Relaxed structures: BaCa2LaAg4

In BaCa2LaAg4, one Ba atom in 4 was replaced by K or Sr. All runs used one cell of 32 atoms, in which the atoms and the lattice relaxed.

BaCa2LaAg4 (R-3m), relaxed in r2SCAN:
{"group": "R-3m", "cell": {"a": 5.38, "c": 26.929}, "sites": [["Ag", "6c", 0, 0, 0.1297], ["Ag", "6c", 0, 0, 0.3827], ["Ba", "3a", 0, 0, 0], ["Ca", "6c", 0, 0, 0.2478], ["La", "3b", 0, 0, 0.5]]}

BaCa2LaAg4 (R-3m), relaxed in PBEsol:
{"group": "R-3m", "cell": {"a": 5.301, "c": 26.418}, "sites": [["Ag", "6c", 0, 0, 0.1299], ["Ag", "6c", 0, 0, 0.382], ["Ba", "3a", 0, 0, 0], ["Ca", "6c", 0, 0, 0.2488], ["La", "3b", 0, 0, 0.5]]}

BaCa2LaAg4 (R-3m), relaxed in r2SCAN+D3(BJ):
{"group": "R-3m", "cell": {"a": 5.338, "c": 26.53}, "sites": [["Ag", "6c", 0, 0, 0.1297], ["Ag", "6c", 0, 0, 0.3814], ["Ba", "3a", 0, 0, 0], ["Ca", "6c", 0, 0, 0.2486], ["La", "3b", 0, 0, 0.5]]}

K substituting for Ba in BaCa2LaAg4 (R-3m), 1 in 4, relaxed in r2SCAN:
{"group": "R-3m", "cell": {"a": 10.746, "c": 26.833}, "sites": [["Ag", "6c", 0, 0, 0.1318], ["Ag", "6c", 0, 0, 0.3827], ["Ag", "18h", 0.001, 0.5005, 0.1303], ["Ag", "18h", 0.0022, 0.5011, 0.3822], ["Ba", "9e", 0, 0.5, 0], ["Ca", "6c", 0, 0, 0.2483], ["Ca", "18h", 0.0049, 0.5025, 0.751], ["K", "3a", 0, 0, 0], ["La", "3b", 0, 0, 0.5], ["La", "9d", 0, 0.5, 0.5]]}

K substituting for Ba in BaCa2LaAg4 (R-3m), 1 in 4, relaxed in PBEsol:
{"group": "R-3m", "cell": {"a": 10.594, "c": 26.35}, "sites": [["Ag", "6c", 0, 0, 0.1321], ["Ag", "6c", 0, 0, 0.382], ["Ag", "18h", 0.0009, 0.5004, 0.1304], ["Ag", "18h", 0.003, 0.5015, 0.3817], ["Ba", "9e", 0, 0.5, 0], ["Ca", "6c", 0, 0, 0.2493], ["Ca", "18h", 0.0044, 0.5022, 0.7502], ["K", "3a", 0, 0, 0], ["La", "3b", 0, 0, 0.5], ["La", "9d", 0, 0.5, 0.5]]}

K substituting for Ba in BaCa2LaAg4 (R-3m), 1 in 4, relaxed in r2SCAN+D3(BJ):
{"group": "R-3m", "cell": {"a": 10.659, "c": 26.445}, "sites": [["Ag", "6c", 0, 0, 0.1311], ["Ag", "6c", 0, 0, 0.3816], ["Ag", "18h", 0.001, 0.5005, 0.3809], ["Ag", "18h", 0.0011, 0.5005, 0.1301], ["Ba", "9e", 0, 0.5, 0], ["Ca", "6c", 0, 0, 0.249], ["Ca", "18h", 0.0049, 0.5024, 0.7503], ["K", "3a", 0, 0, 0], ["La", "3b", 0, 0, 0.5], ["La", "9d", 0, 0.5, 0.5]]}

Sr substituting for Ba in BaCa2LaAg4 (R-3m), 1 in 4, relaxed in r2SCAN:
{"group": "R-3m", "cell": {"a": 10.736, "c": 26.71}, "sites": [["Ag", "6c", 0, 0, 0.1274], ["Ag", "6c", 0, 0, 0.3823], ["Ag", "18h", 0.0009, 0.5005, 0.13], ["Ag", "18h", 0.0073, 0.5036, 0.6191], ["Ba", "9e", 0, 0.5, 0], ["Ca", "6c", 0, 0, 0.2479], ["Ca", "18h", 0.0018, 0.5009, 0.7512], ["La", "3b", 0, 0, 0.5], ["La", "9d", 0, 0.5, 0.5], ["Sr", "3a", 0, 0, 0]]}

Sr substituting for Ba in BaCa2LaAg4 (R-3m), 1 in 4, relaxed in PBEsol:
{"group": "R-3m", "cell": {"a": 10.582, "c": 26.246}, "sites": [["Ag", "6c", 0, 0, 0.1277], ["Ag", "6c", 0, 0, 0.3816], ["Ag", "18h", 0.0007, 0.5004, 0.1302], ["Ag", "18h", 0.0066, 0.5033, 0.6195], ["Ba", "9e", 0, 0.5, 0], ["Ca", "6c", 0, 0, 0.2489], ["Ca", "18h", 0.0011, 0.5005, 0.7505], ["La", "3b", 0, 0, 0.5], ["La", "9d", 0, 0.5, 0.5], ["Sr", "3a", 0, 0, 0]]}

Sr substituting for Ba in BaCa2LaAg4 (R-3m), 1 in 4, relaxed in r2SCAN+D3(BJ):
{"group": "R-3m", "cell": {"a": 10.648, "c": 26.369}, "sites": [["Ag", "6c", 0, 0, 0.1273], ["Ag", "6c", 0, 0, 0.3812], ["Ag", "18h", 0.0008, 0.5004, 0.1299], ["Ag", "18h", 0.0072, 0.5036, 0.62], ["Ba", "9e", 0, 0.5, 0], ["Ca", "6c", 0, 0, 0.2486], ["Ca", "18h", 0.0015, 0.5007, 0.7507], ["La", "3b", 0, 0, 0.5], ["La", "9d", 0, 0.5, 0.5], ["Sr", "3a", 0, 0, 0]]}
